Computed properties of La2ThIr3Cd3 (Amm2)

La2ThIr3Cd3 was built from ThIrGa (P-62m) by replacing Ga by Cd, then replacing 66.7% of the Th by La in an ordered pattern.

Method
We optimised the atoms and lattice with plane-wave r2SCAN in our DFT code, keeping the symmetry. For comparison we relaxed it with PBEsol (our DFT code) and the machine-learned potential PET-OMat-S.

Computing times, on virtual CPUs of a shared Intel Xeon (Granite Rapids) server
Method | k-points | One run
r2SCAN (our DFT code) | 5×5×8 | 3.5 min on 2 CPUs
r2SCAN (VASP) | 5×5×8 | not given
PBEsol (our DFT code) | 5×5×8 | 3.7 min on 1 CPU
PET-OMat-S | n/a | under 1 s on 1 CPU
One run is the wall time to compute the 9-atom cell from scratch, at fixed geometry with those k-points, plus any analysis of its bands, orbitals and charges, which differs between methods.

The density of states is a broadened average over interpolated bands, and can be 20% or more from the value at the Fermi level itself.

Structure
Orthorhombic, Amm2 (No. 38), with a = 4.080 Å, b = 13.055 Å, c = 7.725 Å
Cd 4d (0, 0.3738, 0.379), 2a (0, 0, 0.239)
Ir 4d (0, 0.3448, 0.009), 2b (1/2, 0, 0.991)
La 4e (1/2, 0.2046, 0.202)
Th 2b (1/2, 0, 0.591)

Stability
At 0 K, PET-OMat-S finds no imaginary vibration in a supercell of 18 atoms. Its r2SCAN energy of mixing from ThIrCd and LaIrCd in the P-62m structure is −15 meV/atom.

Properties
Method | Formation energy (eV/atom) | Volume per atom (Å³) | Bulk modulus (GPa) | Density of states within 0.4 eV of E_F (states/eV per atom)
r2SCAN | −0.626 | 22.86 | n/a | 0.56
PBEsol | −0.520 | 22.10 | n/a | 0.59
PET-OMat-S | −0.574 | 23.24 | 95 | n/a

It has no band gap in r2SCAN.